Relaxed structures: Cs4SSe

In Cs4SSe, one S atom in 4 was replaced by N, Cl or Te. All runs used one cell of 24 atoms, in which the atoms and the lattice relaxed.

Cs4SSe (R-3m), relaxed in r2SCAN+rVV10:
{"group": "R-3m", "cell": {"a": 5.803, "c": 28.47}, "sites": [["Cs", "6c", 0, 0, 0.1272], ["Cs", "6c", 0, 0, 0.3775], ["S", "3b", 0, 0, 0.5], ["Se", "3a", 0, 0, 0]]}

N substituting for S in Cs4SSe (R-3m), 1 in 4, spin-polarized, relaxed in r2SCAN:
{"group": "R-3m", "cell": {"a": 11.8, "c": 27.762}, "sites": [["Cs", "6c", 0, 0, 0.1066], ["Cs", "6c", 0, 0, 0.3726], ["Cs", "18h", 0.0013, 0.5007, 0.3698], ["Cs", "18h", 0.0042, 0.5021, 0.8748], ["N", "3a", 0, 0, 0], ["S", "9e", 0, 0.5, 0], ["Se", "3b", 0, 0, 0.5], ["Se", "9d", 0, 0.5, 0.5]]}

N substituting for S in Cs4SSe (R-3m), 1 in 4, spin-polarized, relaxed in PBEsol:
{"group": "R-3m", "cell": {"a": 11.584, "c": 27.219}, "sites": [["Cs", "6c", 0, 0, 0.1058], ["Cs", "6c", 0, 0, 0.3726], ["Cs", "18h", 0.0017, 0.5009, 0.3697], ["Cs", "18h", 0.0043, 0.5022, 0.8747], ["N", "3a", 0, 0, 0], ["S", "9e", 0, 0.5, 0], ["Se", "3b", 0, 0, 0.5], ["Se", "9d", 0, 0.5, 0.5]]}

N substituting for S in Cs4SSe (R-3m), 1 in 4, spin-polarized, relaxed in r2SCAN+rVV10:
{"group": "R-3m", "cell": {"a": 11.654, "c": 27.494}, "sites": [["Cs", "6c", 0, 0, 0.1076], ["Cs", "6c", 0, 0, 0.3721], ["Cs", "18h", 0.0004, 0.5002, 0.6303], ["Cs", "18h", 0.0036, 0.5018, 0.875], ["N", "3a", 0, 0, 0], ["S", "9e", 0, 0.5, 0], ["Se", "3b", 0, 0, 0.5], ["Se", "9d", 0, 0.5, 0.5]]}

Cl substituting for S in Cs4SSe (R-3m), 1 in 4, spin-polarized, relaxed in r2SCAN:
{"group": "R-3m", "cell": {"a": 11.833, "c": 28.898}, "sites": [["Cl", "3a", 0, 0, 0], ["Cs", "6c", 0, 0, 0.128], ["Cs", "6c", 0, 0, 0.3741], ["Cs", "18h", 0.001, 0.5005, 0.123], ["Cs", "18h", 0.0179, 0.5089, 0.3745], ["S", "9e", 0, 0.5, 0], ["Se", "3b", 0, 0, 0.5], ["Se", "9d", 0, 0.5, 0.5]]}

Cl substituting for S in Cs4SSe (R-3m), 1 in 4, spin-polarized, relaxed in PBEsol:
{"group": "R-3m", "cell": {"a": 11.617, "c": 28.364}, "sites": [["Cl", "3a", 0, 0, 0], ["Cs", "6c", 0, 0, 0.1277], ["Cs", "6c", 0, 0, 0.3742], ["Cs", "18h", 0.0014, 0.5007, 0.123], ["Cs", "18h", 0.0178, 0.5089, 0.3744], ["S", "9e", 0, 0.5, 0], ["Se", "3b", 0, 0, 0.5], ["Se", "9d", 0, 0.5, 0.5]]}

Cl substituting for S in Cs4SSe (R-3m), 1 in 4, spin-polarized, relaxed in r2SCAN+rVV10 (doubtful):
{"group": "R-3m", "cell": {"a": 11.64, "c": 28.47}, "sites": [["Cl", "3a", 0, 0, 0], ["Cs", "6c", 0, 0, 0.1258], ["Cs", "6c", 0, 0, 0.3744], ["Cs", "18h", 0.0033, 0.5016, 0.1231], ["Cs", "18h", 0.0107, 0.5053, 0.3737], ["S", "9e", 0, 0.5, 0], ["Se", "3b", 0, 0, 0.5], ["Se", "9d", 0, 0.5, 0.5]]}

Te substituting for S in Cs4SSe (R-3m), 1 in 4, relaxed in r2SCAN:
{"group": "R-3m", "cell": {"a": 11.887, "c": 29.095}, "sites": [["Cs", "6c", 0, 0, 0.1289], ["Cs", "6c", 0, 0, 0.374], ["Cs", "18h", 0.002, 0.501, 0.1229], ["Cs", "18h", 0.0154, 0.5077, 0.3745], ["S", "9e", 0, 0.5, 0], ["Se", "3b", 0, 0, 0.5], ["Se", "9d", 0, 0.5, 0.5], ["Te", "3a", 0, 0, 0]]}

Te substituting for S in Cs4SSe (R-3m), 1 in 4, relaxed in PBEsol:
{"group": "R-3m", "cell": {"a": 11.669, "c": 28.545}, "sites": [["Cs", "6c", 0, 0, 0.1289], ["Cs", "6c", 0, 0, 0.3739], ["Cs", "18h", 0.002, 0.501, 0.1229], ["Cs", "18h", 0.0152, 0.5076, 0.3745], ["S", "9e", 0, 0.5, 0], ["Se", "3b", 0, 0, 0.5], ["Se", "9d", 0, 0.5, 0.5], ["Te", "3a", 0, 0, 0]]}

Te substituting for S in Cs4SSe (R-3m), 1 in 4, relaxed in r2SCAN+rVV10:
{"group": "R-3m", "cell": {"a": 11.758, "c": 28.754}, "sites": [["Cs", "6c", 0, 0, 0.1291], ["Cs", "6c", 0, 0, 0.3739], ["Cs", "18h", 0.0021, 0.501, 0.1229], ["Cs", "18h", 0.0157, 0.5079, 0.3745], ["S", "9e", 0, 0.5, 0], ["Se", "3b", 0, 0, 0.5], ["Se", "9d", 0, 0.5, 0.5], ["Te", "3a", 0, 0, 0]]}
